Computed properties of Ca2ZnCdAsP (Pm)

This crystal was modelled from CaZnP (C2/m) by making a 2 + 2 superlattice of Zn and Cd (100) planes (on the ordered crystal's own axes), then replacing 50% of the P by As in an ordered pattern.

How was it computed?
We optimised the atoms and lattice with plane-wave HSE06 in VASP, keeping the symmetry. For comparison we relaxed it with r2SCAN (VASP) and the machine-learned potential MACE-MPA-0.

Computing times, on virtual CPUs of a shared Intel Xeon server
Method | k-points | One run
HSE06 (VASP) | 3×2×2 | not given
r2SCAN (VASP) | 6×4×3 | not given
TASK (GPAW) | 6×4×3 | 9.4 min on 2 CPUs
TASK (GPAW, second run) | 6×4×3 | 11 min on 2 CPUs
r2SCAN0 (VASP) | 3×2×2 | not given
MACE-MPA-0 | n/a | under 1 s on 1 CPU
One run is the wall time to compute the 12-atom cell from scratch, at fixed geometry with those k-points, plus any analysis of its bands, orbitals and charges, which differs between methods. Semilocal runs correct the energies, forces and stresses of HSE06 (VASP) for a coarse k-mesh, and a single run's time leaves them out.

The formation energy's elemental references include orthorhombic P. The HSE06 k-mesh is coarse, which can put its gap about 0.1 eV off.

What does the calculation predict?
Property | HSE06 | r2SCAN | MACE-MPA-0
Band gap (eV) | 1.23 | 0.98 | n/a
Formation energy (eV/atom) | −0.790 | −0.850 | −0.701
Volume per atom (Å³) | 23.79 | 23.58 | 24.10
Bulk modulus (GPa) | n/a | n/a | 47

In HSE06 the gap is indirect. r2SCAN0 typically makes a semiconductor's gap 0.7 eV too wide. The hybrid r2SCAN0 in the program VASP disagrees on the band gap, giving 2.00 eV. TASK in the program GPAW disagrees on the band gap, giving 1.65 eV.

What is known of its stability?
At 0 K, MACE-MPA-0 finds no imaginary vibration in a supercell of 48 atoms. Its HSE06 energy of mixing from Ca2ZnCdP2 and Ca2ZnCdAs2 in the P2/m structure is +3 meV/atom.

Where are the atoms?
The crystal is monoclinic (Pm). Its primitive cell in fractional coordinates:
a, b, c = 4.2, 6.868, 10.083 Å; α, β, γ = 101.11°, 90°, 90°
As 0 0.7429 0.1714
As 0.5 0.7258 0.6819
P 0.5 0.2692 0.3147
P 0 0.2545 0.829
Ca 0 0.2967 0.1171
Ca 0.5 0.2972 0.6234
Ca 0.5 0.6924 0.3761
Ca 0 0.6939 0.8812
Cd 0 0.0777 0.3805
Cd 0 0.9353 0.6212
Zn 0.5 0.0698 0.8864
Zn 0.5 0.9447 0.117